Relaxed structures: PdSnSe2

In PdSnSe2, every Se atom was replaced by S or Te. Each began in the structure of PdSnSe2, and the atoms and the lattice relaxed within its symmetry.

PdSnSe2 (R-3m), relaxed in BLYP (VASP):
{"group": "R-3m", "cell": {"a": 4.101, "c": 19.659}, "sites": [["Pd", "3a", 0, 0, 0], ["Se", "6c", 0, 0, 0.2614], ["Sn", "3b", 0, 0, 0.5]]}

PdSnSe2 (R-3m), relaxed in SG4 (VASP):
{"group": "R-3m", "cell": {"a": 3.925, "c": 18.488}, "sites": [["Pd", "3a", 0, 0, 0], ["Se", "6c", 0, 0, 0.2621], ["Sn", "3b", 0, 0, 0.5]]}

PdSnSe2 (R-3m), relaxed in HSE06 (our DFT code):
{"group": "R-3m", "cell": {"a": 3.954, "c": 18.614}, "sites": [["Pd", "3a", 0, 0, 0], ["Se", "6c", 0, 0, 0.2594], ["Sn", "3b", 0, 0, 0.5]]}

PdSnSe2 (R-3m), relaxed in WC (SIESTA):
{"group": "R-3m", "cell": {"a": 3.983, "c": 18.824}, "sites": [["Pd", "3a", 0, 0, 0], ["Se", "6c", 0, 0, 0.2615], ["Sn", "3b", 0, 0, 0.5]]}

PdSnS2 (R-3m), unstable to distortion according to a learned potential, relaxed in BLYP (VASP):
{"group": "R-3m", "cell": {"a": 3.94, "c": 18.641}, "sites": [["Pd", "3a", 0, 0, 0], ["S", "6c", 0, 0, 0.2594], ["Sn", "3b", 0, 0, 0.5]]}

PdSnS2 (R-3m), unstable to distortion according to a learned potential, relaxed in SG4 (VASP):
{"group": "R-3m", "cell": {"a": 3.772, "c": 17.506}, "sites": [["Pd", "3a", 0, 0, 0], ["S", "6c", 0, 0, 0.2605], ["Sn", "3b", 0, 0, 0.5]]}

PdSnS2 (R-3m), unstable to distortion according to a learned potential, relaxed in r2SCAN (our DFT code):
{"group": "R-3m", "cell": {"a": 3.797, "c": 17.964}, "sites": [["Pd", "3a", 0, 0, 0], ["S", "6c", 0, 0, 0.2568], ["Sn", "3b", 0, 0, 0.5]]}

PdSnS2 (R-3m), unstable to distortion according to a learned potential, relaxed in HSE06 (our DFT code):
{"group": "R-3m", "cell": {"a": 3.772, "c": 17.914}, "sites": [["Pd", "3a", 0, 0, 0], ["S", "6c", 0, 0, 0.2557], ["Sn", "3b", 0, 0, 0.5]]}

PdSnS2 (R-3m), unstable to distortion according to a learned potential, relaxed in WC (SIESTA):
{"group": "R-3m", "cell": {"a": 3.808, "c": 17.753}, "sites": [["Pd", "3a", 0, 0, 0], ["S", "6c", 0, 0, 0.2608], ["Sn", "3b", 0, 0, 0.5]]}

PdSnTe2 (R-3m), relaxed in BLYP (VASP):
{"group": "R-3m", "cell": {"a": 4.323, "c": 21.158}, "sites": [["Pd", "3a", 0, 0, 0], ["Sn", "3b", 0, 0, 0.5], ["Te", "6c", 0, 0, 0.2626]]}

PdSnTe2 (R-3m), relaxed in SG4 (VASP):
{"group": "R-3m", "cell": {"a": 4.119, "c": 19.977}, "sites": [["Pd", "3a", 0, 0, 0], ["Sn", "3b", 0, 0, 0.5], ["Te", "6c", 0, 0, 0.263]]}

PdSnTe2 (R-3m), relaxed in r2SCAN (our DFT code):
{"group": "R-3m", "cell": {"a": 4.177, "c": 20.281}, "sites": [["Pd", "3a", 0, 0, 0], ["Sn", "3b", 0, 0, 0.5], ["Te", "6c", 0, 0, 0.261]]}

PdSnTe2 (R-3m), relaxed in HSE06 (our DFT code):
{"group": "R-3m", "cell": {"a": 4.163, "c": 20.08}, "sites": [["Pd", "3a", 0, 0, 0], ["Sn", "3b", 0, 0, 0.5], ["Te", "6c", 0, 0, 0.2615]]}

PdSnTe2 (R-3m), relaxed in WC (SIESTA):
{"group": "R-3m", "cell": {"a": 4.173, "c": 20.225}, "sites": [["Pd", "3a", 0, 0, 0], ["Sn", "3b", 0, 0, 0.5], ["Te", "6c", 0, 0, 0.2623]]}

PdSnS2 (R-3m), held on the lattice of PdSnSe2, relaxed in PBEsol (our DFT code):
{"group": "R-3m", "cell": {"a": 3.929, "c": 18.63}, "sites": [["Pd", "3a", 0, 0, 0], ["S", "6c", 0, 0, 0.2636], ["Sn", "3b", 0, 0, 0.5]]}

PdSnS2 (R-3m), held on the lattice of PdSnSe2, relaxed in BLYP (VASP):
{"group": "R-3m", "cell": {"a": 4.101, "c": 19.66}, "sites": [["Pd", "3a", 0, 0, 0], ["S", "6c", 0, 0, 0.2617], ["Sn", "3b", 0, 0, 0.5]]}

PdSnS2 (R-3m), held on the lattice of PdSnSe2, relaxed in SG4 (VASP):
{"group": "R-3m", "cell": {"a": 3.925, "c": 18.489}, "sites": [["Pd", "3a", 0, 0, 0], ["S", "6c", 0, 0, 0.2634], ["Sn", "3b", 0, 0, 0.5]]}

PdSnS2 (R-3m), held on the lattice of PdSnSe2, relaxed in r2SCAN (our DFT code):
{"group": "R-3m", "cell": {"a": 3.959, "c": 18.868}, "sites": [["Pd", "3a", 0, 0, 0], ["S", "6c", 0, 0, 0.2583], ["Sn", "3b", 0, 0, 0.5]]}

PdSnS2 (R-3m), held on the lattice of PdSnSe2, relaxed in HSE06 (our DFT code):
{"group": "R-3m", "cell": {"a": 3.954, "c": 18.619}, "sites": [["Pd", "3a", 0, 0, 0], ["S", "6c", 0, 0, 0.2576], ["Sn", "3b", 0, 0, 0.5]]}

PdSnS2 (R-3m), held on the lattice of PdSnSe2, relaxed in WC (SIESTA):
{"group": "R-3m", "cell": {"a": 3.983, "c": 18.828}, "sites": [["Pd", "3a", 0, 0, 0], ["S", "6c", 0, 0, 0.264], ["Sn", "3b", 0, 0, 0.5]]}
